Relaxed structures: AgAl

The amount of Zn in AgAl was varied, by putting it in place of one Al atom (site 1 of 3) in cells of 54, 24 and 12 atoms. In each cell the atoms and the lattice relaxed.

AgAl (P3m1), relaxed in LDA (GPAW):
{"group": "P3m1", "cell": {"a": 2.899, "c": 13.019}, "sites": [["Ag", "1a", 0, 0, 0.494], ["Ag", "1a", 0, 0, 0.9997], ["Ag", "1b", "1/3", "2/3", 0.6713], ["Al", "1b", "1/3", "2/3", 0.1643], ["Al", "1c", "2/3", "1/3", 0.3338], ["Al", "1c", "2/3", "1/3", 0.8332]]}

AgAl (P3m1), relaxed in LAK (VASP):
{"group": "P3m1", "cell": {"a": 2.97, "c": 13.732}, "sites": [["Ag", "1a", 0, 0, 0.0027], ["Ag", "1a", 0, 0, 0.4906], ["Ag", "1b", "1/3", "2/3", 0.6714], ["Al", "1b", "1/3", "2/3", 0.1678], ["Al", "1c", "2/3", "1/3", 0.3276], ["Al", "1c", "2/3", "1/3", 0.8361]]}

AgAl (P3m1), relaxed in HSEsol (our DFT code) (doubtful: differences from other cells or methods may come from unequal k-meshes, smearings or other settings):
{"group": "P3m1", "cell": {"a": 2.91, "c": 13.324}, "sites": [["Ag", "1a", 0, 0, 0.0003], ["Ag", "1a", 0, 0, 0.4935], ["Ag", "1b", "1/3", "2/3", 0.6709], ["Al", "1b", "1/3", "2/3", 0.1647], ["Al", "1c", "2/3", "1/3", 0.333], ["Al", "1c", "2/3", "1/3", 0.8338]]}

Zn substituting for Al (site 1 of 3) in AgAl (P3m1), 3.7% Zn, relaxed in r2SCAN (our DFT code):
{"group": "R3m", "cell": {"a": 8.789, "c": 39.945}, "sites": [["Ag", "3a", 0, 0, 0.1126], ["Ag", "3a", 0, 0, 0.4461], ["Ag", "3a", 0, 0, 0.7793], ["Ag", "9b", 0.1109, 0.5554, 0.5559], ["Ag", "9b", 0.111, 0.5555, 0.3863], ["Ag", "9b", 0.111, 0.222, 0.2226], ["Ag", "9b", 0.111, 0.222, 0.5559], ["Ag", "9b", 0.1111, 0.5555, 0.0531], ["Ag", "9b", 0.1111, 0.2222, 0.0529], ["Ag", "18c", 0, 0.3333, 0.1127], ["Al", "3a", 0, 0, 0.611], ["Al", "3a", 0, 0, 0.9443], ["Al", "9b", 0.2214, 0.1107, 0.3324], ["Al", "9b", 0.2218, 0.1109, 0.6657], ["Al", "9b", 0.2221, 0.1111, 0.1671], ["Al", "9b", 0.2221, 0.4443, 0.6656], ["Al", "9b", 0.2222, 0.1111, 0.5004], ["Al", "9b", 0.2222, 0.1111, 0.8338], ["Al", "18c", 0.0005, 0.3336, 0.9442], ["Zn", "3a", 0, 0, 0.2783]]}

Zn substituting for Al (site 1 of 3) in AgAl (P3m1), 3.7% Zn, relaxed in PBEsol (our DFT code):
{"group": "R3m", "cell": {"a": 8.781, "c": 39.474}, "sites": [["Ag", "3a", 0, 0, 0.1126], ["Ag", "3a", 0, 0, 0.4461], ["Ag", "3a", 0, 0, 0.7793], ["Ag", "9b", 0.1109, 0.2217, 0.2223], ["Ag", "9b", 0.1109, 0.5555, 0.3866], ["Ag", "9b", 0.1109, 0.5555, 0.5557], ["Ag", "9b", 0.111, 0.222, 0.5557], ["Ag", "9b", 0.1111, 0.5555, 0.0533], ["Ag", "9b", 0.1111, 0.2222, 0.0532], ["Ag", "18c", 0, 0.3333, 0.1127], ["Al", "3a", 0, 0, 0.6107], ["Al", "3a", 0, 0, 0.944], ["Al", "9b", 0.2212, 0.1106, 0.3329], ["Al", "9b", 0.222, 0.111, 0.6663], ["Al", "9b", 0.2221, 0.4442, 0.6661], ["Al", "9b", 0.2221, 0.1111, 0.1669], ["Al", "9b", 0.2222, 0.4443, 0.1669], ["Al", "9b", 0.2222, 0.4444, 0.5002], ["Al", "18c", 0.0012, 0.3344, 0.9439], ["Zn", "3a", 0, 0, 0.2781]]}

Zn substituting for Al (site 1 of 3) in AgAl (P3m1), 3.7% Zn, relaxed in HSEsol (our DFT code) (doubtful: differences from other cells or methods may come from unequal k-meshes, smearings or other settings):
{"group": "R3m", "cell": {"a": 8.774, "c": 39.643}, "sites": [["Ag", "3a", 0, 0, 0.2208], ["Ag", "3a", 0, 0, 0.5541], ["Ag", "3a", 0, 0, 0.8873], ["Ag", "9b", 0.222, 0.111, 0.7774], ["Ag", "9b", 0.2221, 0.111, 0.1109], ["Ag", "9b", 0.2221, 0.4442, 0.1108], ["Ag", "9b", 0.2221, 0.4443, 0.2802], ["Ag", "9b", 0.2221, 0.1111, 0.2802], ["Ag", "9b", 0.2221, 0.4443, 0.6134], ["Ag", "18c", 0, 0.3334, 0.8874], ["Al", "3a", 0, 0, 0.3891], ["Al", "3a", 0, 0, 0.7225], ["Al", "9b", 0.1107, 0.2214, 0.0005], ["Al", "9b", 0.1109, 0.2218, 0.6673], ["Al", "9b", 0.1109, 0.5555, 0.0007], ["Al", "9b", 0.1111, 0.2221, 0.833], ["Al", "9b", 0.1111, 0.5555, 0.1664], ["Al", "9b", 0.1111, 0.2222, 0.1664], ["Al", "18c", 0.0004, 0.3329, 0.0559], ["Zn", "3a", 0, 0, 0.0554]]}

Zn substituting for Al (site 1 of 3) in AgAl (P3m1), 3.7% Zn, relaxed in HSE06 (our DFT code) (doubtful: differences from other cells or methods may come from unequal k-meshes, smearings or other settings):
{"group": "R3m", "cell": {"a": 8.873, "c": 40.054}, "sites": [["Ag", "3a", 0, 0, 0.2207], ["Ag", "3a", 0, 0, 0.5539], ["Ag", "3a", 0, 0, 0.8873], ["Ag", "9b", 0.222, 0.111, 0.4439], ["Ag", "9b", 0.2221, 0.4442, 0.7773], ["Ag", "9b", 0.2221, 0.4442, 0.4441], ["Ag", "9b", 0.2221, 0.4443, 0.2804], ["Ag", "9b", 0.2222, 0.4443, 0.9472], ["Ag", "9b", 0.2222, 0.1111, 0.9472], ["Ag", "18c", 0, 0.3334, 0.5539], ["Al", "3a", 0, 0, 0.0555], ["Al", "3a", 0, 0, 0.3889], ["Al", "9b", 0.1109, 0.2218, 0.6676], ["Al", "9b", 0.111, 0.2219, 0.3344], ["Al", "9b", 0.111, 0.2219, 0.4995], ["Al", "9b", 0.1111, 0.2221, 0.0011], ["Al", "9b", 0.1111, 0.5555, 0.4995], ["Al", "9b", 0.1111, 0.2222, 0.1661], ["Al", "18c", 0.0004, 0.3335, 0.7224], ["Zn", "3a", 0, 0, 0.722]]}

Zn substituting for Al (site 1 of 3) in AgAl (P3m1), 8.33% Zn, relaxed in r2SCAN (our DFT code):
{"group": "P3m1", "cell": {"a": 5.84, "c": 13.372}, "sites": [["Ag", "1a", 0, 0, 0.6713], ["Ag", "1b", "1/3", "2/3", 0.001], ["Ag", "1b", "1/3", "2/3", 0.4925], ["Ag", "3d", 0.3331, 0.1665, 0.0008], ["Ag", "3d", 0.3334, 0.1667, 0.4929], ["Ag", "3d", 0.5, 0, 0.6714], ["Al", "1c", "2/3", "1/3", 0.3309], ["Al", "1c", "2/3", "1/3", 0.8349], ["Al", "3d", 0.1664, 0.3328, 0.8345], ["Al", "3d", 0.1666, 0.3331, 0.3306], ["Al", "3d", 0.5002, 0.0004, 0.165], ["Zn", "1a", 0, 0, 0.1687]]}

Zn substituting for Al (site 1 of 3) in AgAl (P3m1), 8.33% Zn, relaxed in PBEsol (our DFT code):
{"group": "P3m1", "cell": {"a": 5.828, "c": 13.226}, "sites": [["Ag", "1a", 0, 0, 0.6714], ["Ag", "1b", "1/3", "2/3", 0.0001], ["Ag", "1b", "1/3", "2/3", 0.4933], ["Ag", "3d", 0.3328, 0.1664, 0], ["Ag", "3d", 0.3332, 0.1666, 0.4936], ["Ag", "3d", 0.5, 0.0001, 0.6715], ["Al", "1c", "2/3", "1/3", 0.3328], ["Al", "1c", "2/3", "1/3", 0.8343], ["Al", "3d", 0.1665, 0.3329, 0.3322], ["Al", "3d", 0.1665, 0.3329, 0.8337], ["Al", "3d", 0.5002, 0.0004, 0.164], ["Zn", "1a", 0, 0, 0.1679]]}

Zn substituting for Al (site 1 of 3) in AgAl (P3m1), 8.33% Zn, relaxed in HSEsol (our DFT code) (doubtful: differences from other cells or methods may come from unequal k-meshes, smearings or other settings):
{"group": "P3m1", "cell": {"a": 5.824, "c": 13.289}, "sites": [["Ag", "1a", 0, 0, 0.6711], ["Ag", "1b", "1/3", "2/3", 0.0005], ["Ag", "1b", "1/3", "2/3", 0.4933], ["Ag", "3d", 0.3331, 0.1666, 0.0003], ["Ag", "3d", 0.3334, 0.1667, 0.4936], ["Ag", "3d", 0.5, 0, 0.6712], ["Al", "1c", "2/3", "1/3", 0.3323], ["Al", "1c", "2/3", "1/3", 0.8343], ["Al", "3d", 0.1664, 0.3329, 0.8339], ["Al", "3d", 0.1666, 0.3332, 0.332], ["Al", "3d", 0.5002, 0.0004, 0.1643], ["Zn", "1a", 0, 0, 0.1673]]}

Zn substituting for Al (site 1 of 3) in AgAl (P3m1), 8.33% Zn, relaxed in HSE06 (our DFT code) (doubtful: differences from other cells or methods may come from unequal k-meshes, smearings or other settings):
{"group": "P3m1", "cell": {"a": 5.889, "c": 13.437}, "sites": [["Ag", "1a", 0, 0, 0.6716], ["Ag", "1b", "1/3", "2/3", 0.0013], ["Ag", "1b", "1/3", "2/3", 0.4924], ["Ag", "3d", 0.3334, 0.1667, 0.4927], ["Ag", "3d", 0.3335, 0.1667, 0.0006], ["Ag", "3d", 0.5, 0, 0.6716], ["Al", "1c", "2/3", "1/3", 0.331], ["Al", "1c", "2/3", "1/3", 0.8347], ["Al", "3d", 0.1665, 0.3331, 0.8345], ["Al", "3d", 0.1668, 0.3336, 0.3309], ["Al", "3d", 0.5002, 0.0004, 0.165], ["Zn", "1a", 0, 0, 0.1678]]}

Zn substituting for Al (site 1 of 3) in AgAl (P3m1), 16.7% Zn, relaxed in r2SCAN (our DFT code):
12
Lattice="2.9153 0 0 -1.4577 2.5248 0 0 0 26.684" pbc="T T T"
Ag 0 0 0.036
Zn 0 1.683 2.238
Al 1.458 0.842 4.355
Ag 0 0 6.551
Ag 0 1.683 8.944
Al 1.458 0.842 11.123
Ag 0 0 13.346
Al 0 1.683 15.554
Al 1.458 0.842 17.772
Ag 0 0 19.929
Ag 0 1.683 22.311
Al 1.458 0.842 24.502

Zn substituting for Al (site 1 of 3) in AgAl (P3m1), 16.7% Zn, relaxed in PBEsol (our DFT code):
12
Lattice="2.9083 0 0 -1.4541 2.5186 0 0 0 26.3896" pbc="T T T"
Ag 0 0 0.032
Zn 0 1.679 2.207
Al 1.454 0.84 4.318
Ag 0 0 6.48
Ag 0 1.679 8.838
Al 1.454 0.84 10.984
Ag 0 0 13.185
Al 0 1.679 15.369
Al 1.454 0.84 17.599
Ag 0 0 19.724
Ag 0 1.679 22.074
Al 1.454 0.84 24.232

Zn substituting for Al (site 1 of 3) in AgAl (P3m1), 16.7% Zn, relaxed in LDA (GPAW):
12
Lattice="2.8806 0 0 -1.4403 2.4946 0 0 0 26.0295" pbc="T T T"
Ag 0 0 0.043
Zn 0 1.663 2.174
Al 1.44 0.832 4.251
Ag 0 0 6.384
Ag 0 1.663 8.706
Al 1.44 0.832 10.823
Ag 0 0 12.997
Al 0 1.663 15.155
Al 1.44 0.832 17.369
Ag 0 0 19.467
Ag 0 1.663 21.783
Al 1.44 0.832 23.911

Zn substituting for Al (site 1 of 3) in AgAl (P3m1), 16.7% Zn, relaxed in LAK (VASP):
12
Lattice="2.9591 0 0 -1.4796 2.5627 0 0 0 27.5335" pbc="T T T"
Ag 0 0 0.037
Zn 0 1.708 2.33
Al 1.48 0.854 4.475
Ag 0 0 6.754
Ag 0 1.708 9.252
Al 1.48 0.854 11.519
Ag 0 0 13.811
Al 0 1.708 16.081
Al 1.48 0.854 18.277
Ag 0 0 20.515
Ag 0 1.708 23.002
Al 1.48 0.854 25.278

Zn substituting for Al (site 1 of 3) in AgAl (P3m1), 16.7% Zn, relaxed in HSEsol (our DFT code) (doubtful: differences from other cells or methods may come from unequal k-meshes, smearings or other settings):
12
Lattice="2.9087 0 0 -1.4544 2.519 0 0 0 26.5101" pbc="T T T"
Ag 0 0 0.008
Zn 0 1.679 2.19
Al 1.454 0.84 4.369
Ag 0 0 6.532
Ag 0 1.679 8.901
Al 1.454 0.84 11.06
Ag 0 0 13.269
Al 0 1.679 15.454
Al 1.454 0.84 17.657
Ag 0 0 19.792
Ag 0 1.679 22.153
Al 1.454 0.84 24.319

Zn substituting for Al (site 1 of 3) in AgAl (P3m1), 16.7% Zn, relaxed in HSE06 (our DFT code) (doubtful: differences from other cells or methods may come from unequal k-meshes, smearings or other settings):
12
Lattice="2.9423 0 0 -1.4711 2.5481 0 0 0 26.8163" pbc="T T T"
Zn 0 1.699 2.22
Al 1.471 0.849 4.421
Ag 0 0 6.61
Ag 0 1.699 9.022
Al 1.471 0.849 11.205
Ag 0 0 13.435
Al 0 1.699 15.644
Al 1.471 0.849 17.838
Ag 0 0 20
Ag 0 1.699 22.404
Al 1.471 0.849 24.592
Ag 0 0 26.813
